Relaxed structures: SnPbSSe

Biaxial strain was applied to a sheet of SnPbSSe in its plane. Positive strain is tensile. Only the atoms relaxed in the strained cells.

A sheet of SnPbSSe, +0.75% biaxial strain in its plane, relaxed in LDA (GPAW):
4
Lattice="4.185 0 0 0 4.185 0 0 0 15.8042" pbc="T T F"
Sn 0 0.763 6.6
Se 2.092 2.856 6.596
S 0 0.763 9.153
Pb 2.092 2.856 9.324

A sheet of SnPbSSe, +1.5% biaxial strain in its plane, relaxed in LDA (GPAW):
4
Lattice="4.2161 0 0 0 4.2161 0 0 0 15.8042" pbc="T T F"
Sn 0 0.769 6.61
Se 2.108 2.877 6.591
S 0 0.769 9.158
Pb 2.108 2.877 9.314

A sheet of SnPbSSe, +2.25% biaxial strain in its plane, relaxed in LDA (GPAW):
4
Lattice="4.2473 0 0 0 4.2473 0 0 0 15.8042" pbc="T T F"
Sn 0 0.774 6.618
Se 2.124 2.898 6.588
S 0 0.774 9.161
Pb 2.124 2.898 9.306
